Magnetic moments of DyGd2Ni7C2 (P63/mmc)

The starting structure is that of Dy3Ni7B2 (P63/mmc), with the Dy on one of its sites replaced by Gd, and B replaced by C.

Method
VASP relaxed the atoms and the lattice in PBE+U, with PBE PAW potentials (C, Ni_pv, Gd, Dy_3), a 520 eV cutoff, Gaussian smearing of 0.1 eV, U = 6 eV on Gd f and 6×6×2 k-points along the computed cell's own vectors. The spins are collinear and spin–orbit coupling is left out, so no moment has an orbital part. An atom's moment is the part within a sphere round it, so the atoms' moments needn't add up to the cell's. In a test, a search of spin orders like the one below ended with antiparallel spins for three in four known antiferromagnets, and with parallel ones for seven in eight ferromagnets.

Computing times, on virtual CPUs of a shared Intel Xeon server
Method | k-points | Work | Runs | Total CPU time
PBE+U (VASP) | 6×6×2 | 1 cell of 24 atoms, relaxed | 4 | 30 h
A total includes any relaxation, mostly from another method's geometry, and further runs for band edges, spin states, other properties or references, whose cells and meshes can differ.

The 4f electrons of Dy are frozen in the core, as in Dy³⁺, so no computed moment includes theirs. By Hund's rules the free ion has 10 μB, from spin and orbit together, and a crystal's field can lower that. The PBE+U formation energy is against the pure elements, each relaxed by the same method, and has no fitted corrections. In a test on known compounds, such values lay typically 0.05 eV per atom from measured enthalpies, and over 0.18 in one case of ten. It doesn't show whether the crystal is stable against other compounds.

Structure
The crystal is hexagonal (P63/mmc). Its 24-atom cell in POSCAR format:
DyGd2Ni7C2
1.0
5.1406 0 0
-2.5703 4.4518 0
0 0 13.975
C Ni Gd Dy
4 14 4 2
Direct
0.3333 0.6667 0.75
0.6667 0.3333 0.25
0 0 0.25
0 0 0.75
0.6674 0.8337 0.8433
0.1663 0.8337 0.8433
0 0 0.5
0 0 0
0.1663 0.3326 0.6567
0.8337 0.1663 0.1567
0.3326 0.1663 0.1567
0.6674 0.8337 0.6567
0.1663 0.8337 0.6567
0.8337 0.1663 0.3433
0.3326 0.1663 0.3433
0.8337 0.6674 0.1567
0.8337 0.6674 0.3433
0.1663 0.3326 0.8433
0.6667 0.3333 0.9695
0.3333 0.6667 0.4695
0.3333 0.6667 0.0305
0.6667 0.3333 0.5305
0.3333 0.6667 0.25
0.6667 0.3333 0.75

Spin moments in μB, without the 4f electrons of Dy, in the same order of atoms:
PBE+U: 0.00 0.00 0.00 0.00 −0.01 −0.01 −0.07 −0.07 −0.01 −0.01 −0.01 −0.01 −0.01 −0.01 −0.01 −0.01 −0.01 −0.01 6.96 6.96 6.96 6.96 0.03 0.03

Results
Net spin moment of the 24-atom cell, without the 4f electrons of Dy: PBE+U gives 29.10 μB
Formation energy: PBE+U gives −0.234 eV/atom
Volume: PBE+U gives 13.33 Å³ per atom

In PBE+U the state given has parallel spins, and no gap or one of under 0.1 eV. Its spins started with sizes of 1.5 μB on Ni and 7 μB on Gd. The crystal was first relaxed from a start with the spin of Gd opposed to those of the 3d metals, and two other patterns of signs were then tried at that geometry. The first state is the one given. The nearest other had antiparallel spins that cancel, and lay 8 meV per atom of Gd above it. So small a difference leaves the true order open. The relaxation kept the symmetry of the atoms and their starting spins. Any distortions of under 0.02 Å were then averaged out.